Relaxed structures: HfC

Films of HfC were cut with (10-10) or (11-20) faces. Each has the bulk's composition, and bare surfaces. The in-plane lattice was held at the bulk's, and all atoms relaxed.

The (10-10) surface of HfC (P63mc), 9.8 Å film, relaxed in PBEsol (VASP):
24
Lattice="3.76 0 0 0 9.2473 0 0 0 21.6862" pbc="T T F"
Hf 0 8.806 6.388
C 0 6.818 6.515
Hf 1.88 6.489 7.428
C 1.88 9.031 7.37
Hf 1.88 2.109 7.695
C 1.88 4.234 7.699
C 0 2.091 8.723
Hf 0 4.355 8.745
C 1.88 6.702 9.633
Hf 1.88 8.923 9.613
C 0 8.908 10.731
Hf 0 6.697 10.778
Hf 0 2.073 10.908
C 0 4.284 10.955
C 1.88 2.079 12.053
Hf 1.88 4.299 12.073
Hf 0 8.979 12.941
C 0 6.715 12.963
Hf 1.88 6.733 13.991
C 1.88 8.858 13.987
Hf 1.88 1.866 14.258
C 1.88 4.407 14.316
C 0 2.194 15.171
Hf 0 4.182 15.299

The (11-20) surface of HfC (P63mc), 9.4 Å film, relaxed in PBEsol (VASP):
40
Lattice="9.2473 0 0 0 6.5125 0 0 0 20.5224" pbc="T T F"
Hf 4.208 0.86 6.436
C 4.33 2.988 6.444
Hf 2.031 3.109 6.435
Hf 6.655 3.404 6.435
C 8.954 3.525 6.444
Hf 8.832 5.653 6.436
C 2.086 0.972 6.49
C 6.709 5.54 6.49
C 6.785 2.324 8.288
Hf 8.964 2.298 8.295
C 2.161 4.189 8.288
Hf 4.34 4.214 8.295
C 8.906 0.049 8.357
Hf 6.629 0.097 8.359
Hf 2.005 6.415 8.359
C 4.283 6.464 8.357
C 2.104 1.021 10.261
Hf 4.251 1.019 10.261
Hf 2.045 3.226 10.261
C 4.335 3.219 10.261
Hf 6.668 3.286 10.261
C 8.959 3.293 10.261
C 6.727 5.491 10.261
Hf 8.875 5.493 10.261
C 8.906 0.049 12.165
Hf 6.629 0.097 12.164
C 6.785 2.324 12.234
Hf 8.964 2.298 12.227
C 2.161 4.189 12.234
Hf 4.34 4.214 12.227
Hf 2.005 6.415 12.164
C 4.283 6.464 12.165
C 2.086 0.972 14.033
C 6.709 5.54 14.033
Hf 4.208 0.86 14.087
C 4.33 2.988 14.078
Hf 2.031 3.109 14.088
Hf 6.655 3.404 14.088
C 8.954 3.525 14.078
Hf 8.832 5.653 14.087
